Monoclinic AuNi3Sn4 from first principles

This crystal was modelled from AuCu3Sn4 (P2/m; itself made from SnCu by substitution) by replacing Cu by Ni.

Quantum ESPRESSO relaxed the cell in PBEsol, with GBRV 1.5 ultrasoft PBEsol pseudopotentials, cutoffs of 60 Ry for the orbitals and 480 Ry for the density, and Gaussian smearing of 0.1 eV. A copy was also relaxed with the machine-learned potential SevenNet-l3i5 and RPBE (VASP).

Computing times, on virtual CPUs of a shared server
Method | k-points | One run
PBEsol (Quantum ESPRESSO) | 7×9×5 | 4 min on 16 CPUs
RPBE (VASP) | 7×9×5 | not given
LAK (VASP) | 7×9×5 | not given
SevenNet-l3i5 | n/a | under 1 s on 1 CPU
One run is the wall time to compute the 8-atom cell from scratch, at fixed geometry with those k-points, plus any analysis of its bands, orbitals and charges, which differs between methods.

The density of states is a broadened average over interpolated bands, and can be 20% or more from the value at the Fermi level itself. The properties listed below are for a state with no moment on Ni.

{"space_group": "P2/m (No. 10)", "abc_angstrom": [5.117, 4.006, 7.032], "angles": [90, 90.81, 90], "sites": [["Ni", "1a", 0, 0, 0], ["Ni", "1d", 0.5, 0, 0], ["Ni", "1f", 0, 0.5, 0.5], ["Sn", "2m", 0.2197, 0, 0.682], ["Sn", "2n", 0.2468, 0.5, 0.1507], ["Au", "1h", 0.5, 0.5, 0.5]]}

Property | Method and value
Formation energy (eV/atom) | PBEsol gives −0.268, SevenNet-l3i5 gives −0.231, RPBE gives −0.205
Volume per atom (Å³) | PBEsol gives 18.02, SevenNet-l3i5 gives 18.83, RPBE gives 19.40
Bulk modulus (GPa) | SevenNet-l3i5 gives 104
Density of states at E_F (states/eV per atom) | PBEsol gives 0.50, RPBE gives 0.55
Highest phonon at Γ (cm⁻¹) | SevenNet-l3i5 gives 235

It has no band gap in PBEsol, and the states at the Fermi level are mainly Ni d and Sn p.

At 0 K, local-orbital PW91 in the program SIESTA finds no imaginary vibration at the zone centre.